Computed properties of CaRh3Ge2 (P6/mmm)

CaRh3Ge2 was built from BaRh3Ge2 (P6/mmm) by replacing Ba by Ca.

Structure relaxed by r2SCAN in our DFT code. Relaxed separately: the hybrid HSE06 (our DFT code) and PBEsol (our DFT code).

Computing times, on virtual CPUs of a shared AMD EPYC server
Method | k-points | One run
r2SCAN (our DFT code) | 8×8×10 | 46 s on 1 CPU
r2SCAN (VASP) | 8×8×10 | not given
PBEsol (our DFT code) | 8×8×10 | 32 s on 1 CPU
rSCAN (GPAW) | 8×8×10 | not given
OFR2 (VASP) | 8×8×10 | not given
HISS (our DFT code) | 7×7×8 | 44 s on 6 CPUs
HSE06 (our DFT code) | 7×7×8 | 34 s on 6 CPUs
PBEsol+DMFT (w2dynamics) | 14×10×10 | not given
One run is the wall time to compute the 6-atom cell from scratch, at fixed geometry with those k-points, plus any analysis of its bands, orbitals and charges, which differs between methods. DMFT's k-points and times are for primitive cells, which can have fewer atoms, and one run covers its bands and all the iterations of its loop.

HSE06 tends to make a metal's bands too wide and its moments too large, so a GGA is often nearer to measurement. The density of states is a broadened average over interpolated bands, and can be 20% or more from the value at the Fermi level itself. The k-mesh alone can make changes of about 3% in the density of states, so its trend here is hardly resolved. A review of the runs doubts the density of states from HISS (our DFT code) and HSE06 (our DFT code), as the k-mesh, or the interpolation on it, may be too coarse.

The crystal is hexagonal (P6/mmm). Its primitive cell in extended XYZ format, in Å:
6
Lattice="0 4.8788 2.8168 0 -4.8788 2.8168 3.7165 0 0" pbc="T T T"
Ge 0 -1.626 2.817
Ge 0 1.626 2.817
Rh 1.858 2.439 1.408
Rh 1.858 0 2.817
Rh 1.858 -2.439 1.408
Ca 0 0 0

At 0 K, PBEsol finds no imaginary vibration at the zone centre, though the machine-learned potential PET-MAD-S 1.6 finds it unstable, with imaginary vibration in a supercell of 48 atoms (down to 78i cm⁻¹).

Formation energy (eV/atom): r2SCAN gives −0.760, HSE06 gives −0.899, PBEsol gives −0.732
Volume per atom (Å³): r2SCAN gives 17.02, HSE06 gives 16.98, PBEsol gives 16.76
Bulk modulus (GPa): HSE06 gives 153, PBEsol gives 155
Density of states at E_F (states/eV per atom): r2SCAN gives 0.30, HSE06 gives 0.31, PBEsol gives 0.32
Shear modulus (GPa): HSE06 gives 83, PBEsol gives 82
Debye temperature from elasticity (K): HSE06 gives 413, PBEsol gives 410

It has no band gap in r2SCAN, and the states at the Fermi level are mainly Rh d. It has none in HISS or HSE06 either. With 10×10×13 k-points in place of 8×8×10, r2SCAN gives a density of states at E_F of 0.34 states/eV per atom. Dynamical mean-field theory (PBEsol+DMFT in w2dynamics; U = 4.5 eV and J = 0.67 eV on Rh d) describes the paramagnet at 600 K. Such results depend on U and J. The paramagnet is a Fermi liquid. It has a mass enhancement of 1.1 and no large unscreened d moment.